Orthorhombic SrCaFe4Ge4 from first principles

SrCaFe4Ge4 was built from SrMn2Ge2 (I4/mmm) by replacing 50% of the Sr by Ca in an ordered pattern, then replacing Mn by Fe.

The DFT code relaxed the cell in r2SCAN, with the DFT code's soft PAW datasets, plane waves to 500 eV, Gaussian smearing of 0.1 eV. A copy was also relaxed with the hybrid HSE06 and PBEsol.

Computing times, on virtual CPUs of a shared AMD EPYC server
Method | k-points | One run
r2SCAN | 6×6×6 | 95 s on 2 CPUs
PBEsol | 6×6×6 | 90 s on 1 CPU
r2SCAN+rVV10 | 6×6×6 | 58 s on 2 CPUs
HSEsol | 6×6×6 | 70 s on 16 CPUs
HSE06 | 6×6×6 | 86 s on 16 CPUs
PBEsol+DMFT (w2dynamics) | 6×6×6 | not given
One run is the wall time to compute the 10-atom cell from scratch, at fixed geometry with those k-points, plus any analysis of its bands, orbitals and charges, which differs between methods. DMFT's k-points and times are for primitive cells, which can have fewer atoms, and one run covers its bands and all the iterations of its loop.

r2SCAN tends to overstate a metal's moments. HSE06 tends to make a metal's bands too wide and its moments too large, so a GGA is often nearer to measurement. Bulk SrCaFe4Ge4 was computed with parallel spins. At its relaxed geometry under PBEsol, the lower of two antiparallel starts ends within 15 meV per magnetic atom, so the true order is left open. That test may not hold for r2SCAN, which finds much larger moments.

The crystal is orthorhombic (Cmmm). Its primitive cell in extended XYZ format, in Å:
10
Lattice="4.0238 4.0238 0 4.1364 -4.1364 0 -2.0119 -2.0119 -5.4971" pbc="T T T"
Fe 1.935 0.077 -2.749
Fe 2.202 -4.214 -2.749
Fe -0.077 -1.935 -2.749
Fe 4.214 -2.202 -2.749
Ge 2.012 2.012 -1.257
Ge 2.068 -2.068 -1.559
Ge 4.08 -0.056 -3.938
Ge 0 0 -4.24
Ca 0 0 0
Sr 4.08 -0.056 0

At 0 K, r2SCAN finds no imaginary vibration at the zone centre.

Property | Method and value
Formation energy (eV/atom) | r2SCAN gives −0.274, HSE06 gives −0.277, PBEsol gives −0.335
Spin moment per atom (μB) | r2SCAN gives 1.06, HSE06 gives 1.20, PBEsol gives 0.40
Volume per atom (Å³) | r2SCAN gives 18.30, HSE06 gives 18.86, PBEsol gives 16.48
Bulk modulus (GPa) | PBEsol gives 99

It has no band gap in r2SCAN, and the states at the Fermi level are mainly Fe d and Ge p. It has none in HSEsol or HSE06 either. The machine-learned potential PET-OMat-S disagrees on the bulk modulus, giving 64 GPa. Dynamical mean-field theory (PBEsol+DMFT in w2dynamics; U = 6.6 eV and J = 0.82 eV on Fe d) describes the paramagnet at 600 K. Such results depend on U and J. The paramagnet is a metal whose quasiparticles are damped, so its mass enhancement is rough. It has a mass enhancement of 3.2 and unscreened d moments of up to 1.4 μB.